Relaxed structures: InBP2

A uniaxial stress strained InBP2 along [0001]. Positive strain is tensile. Indices refer to the conventional cell of the ordered crystal (P3m1). The atoms and the rest of the lattice relaxed, so that the only stress is the imposed one.

InBP2 (P3m1), relaxed in r2SCAN (our DFT code):
{"group": "P3m1", "cell": {"a": 3.645, "c": 6.316}, "sites": [["B", "1a", 0, 0, 0.9915], ["In", "1c", "2/3", "1/3", 0.4877], ["P", "1a", 0, 0, 0.6819], ["P", "1c", "2/3", "1/3", 0.0888]]}

InBP2 (P3m1), relaxed in revPBE (SIESTA):
{"group": "P3m1", "cell": {"a": 3.689, "c": 6.407}, "sites": [["B", "1a", 0, 0, 0.9918], ["In", "1c", "2/3", "1/3", 0.4877], ["P", "1a", 0, 0, 0.6832], ["P", "1c", "2/3", "1/3", 0.0872]]}

InBP2 (P3m1), +1% uniaxial strain along [0001], relaxed in r2SCAN (our DFT code):
{"group": "P3m1", "cell": {"a": 3.637, "c": 6.379}, "sites": [["B", "1a", 0, 0, 0.9909], ["In", "1c", "2/3", "1/3", 0.4873], ["P", "1a", 0, 0, 0.6829], ["P", "1c", "2/3", "1/3", 0.0889]]}

InBP2 (P3m1), +1% uniaxial strain along [0001], relaxed in PBEsol (VASP):
{"group": "P3m1", "cell": {"a": 3.591, "c": 6.373}, "sites": [["B", "1a", 0, 0, 0.9931], ["In", "1c", "2/3", "1/3", 0.484], ["P", "1a", 0, 0, 0.6858], ["P", "1c", "2/3", "1/3", 0.0872]]}

InBP2 (P3m1), +1% uniaxial strain along [0001], relaxed in revPBE (SIESTA):
{"group": "P3m1", "cell": {"a": 3.678, "c": 6.472}, "sites": [["B", "1a", 0, 0, 0.9913], ["In", "1c", "2/3", "1/3", 0.4871], ["P", "1a", 0, 0, 0.6844], ["P", "1c", "2/3", "1/3", 0.0871]]}

InBP2 (P3m1), +2% uniaxial strain along [0001], relaxed in r2SCAN (our DFT code):
{"group": "P3m1", "cell": {"a": 3.629, "c": 6.442}, "sites": [["B", "1a", 0, 0, 0.9904], ["In", "1c", "2/3", "1/3", 0.4869], ["P", "1a", 0, 0, 0.6839], ["P", "1c", "2/3", "1/3", 0.0888]]}

InBP2 (P3m1), +2% uniaxial strain along [0001], relaxed in PBEsol (VASP):
{"group": "P3m1", "cell": {"a": 3.579, "c": 6.436}, "sites": [["B", "1a", 0, 0, 0.9926], ["In", "1c", "2/3", "1/3", 0.4833], ["P", "1a", 0, 0, 0.6871], ["P", "1c", "2/3", "1/3", 0.087]]}

InBP2 (P3m1), +2% uniaxial strain along [0001], relaxed in revPBE (SIESTA):
{"group": "P3m1", "cell": {"a": 3.668, "c": 6.536}, "sites": [["B", "1a", 0, 0, 0.9908], ["In", "1c", "2/3", "1/3", 0.4866], ["P", "1a", 0, 0, 0.6857], ["P", "1c", "2/3", "1/3", 0.087]]}

InBP2 (P3m1), +3% uniaxial strain along [0001], relaxed in r2SCAN (our DFT code):
{"group": "P3m1", "cell": {"a": 3.62, "c": 6.506}, "sites": [["B", "1a", 0, 0, 0.9899], ["In", "1c", "2/3", "1/3", 0.4866], ["P", "1a", 0, 0, 0.6849], ["P", "1c", "2/3", "1/3", 0.0886]]}

InBP2 (P3m1), +3% uniaxial strain along [0001], relaxed in PBEsol (VASP):
{"group": "P3m1", "cell": {"a": 3.564, "c": 6.499}, "sites": [["B", "1a", 0, 0, 0.9923], ["In", "1c", "2/3", "1/3", 0.4823], ["P", "1a", 0, 0, 0.6887], ["P", "1c", "2/3", "1/3", 0.0867]]}

InBP2 (P3m1), +3% uniaxial strain along [0001], relaxed in revPBE (SIESTA):
{"group": "P3m1", "cell": {"a": 3.657, "c": 6.6}, "sites": [["B", "1a", 0, 0, 0.9903], ["In", "1c", "2/3", "1/3", 0.4861], ["P", "1a", 0, 0, 0.687], ["P", "1c", "2/3", "1/3", 0.0866]]}

InBP2 (P3m1), +3% uniaxial strain along [0001], other dimensions held, relaxed in r2SCAN (our DFT code):
{"group": "P3m1", "cell": {"a": 3.645, "c": 6.506}, "sites": [["B", "1a", 0, 0, 0.9894], ["In", "1c", "2/3", "1/3", 0.4879], ["P", "1a", 0, 0, 0.6839], ["P", "1c", "2/3", "1/3", 0.0888]]}

InBP2 (P3m1), +3% uniaxial strain along [0001], other dimensions held, relaxed in PBEsol (VASP):
{"group": "P3m1", "cell": {"a": 3.601, "c": 6.499}, "sites": [["B", "1a", 0, 0, 0.9915], ["In", "1c", "2/3", "1/3", 0.4844], ["P", "1a", 0, 0, 0.687], ["P", "1c", "2/3", "1/3", 0.0871]]}

InBP2 (P3m1), +3% uniaxial strain along [0001], other dimensions held, relaxed in revPBE (SIESTA):
{"group": "P3m1", "cell": {"a": 3.688, "c": 6.6}, "sites": [["B", "1a", 0, 0, 0.9897], ["In", "1c", "2/3", "1/3", 0.4877], ["P", "1a", 0, 0, 0.6857], ["P", "1c", "2/3", "1/3", 0.0869]]}
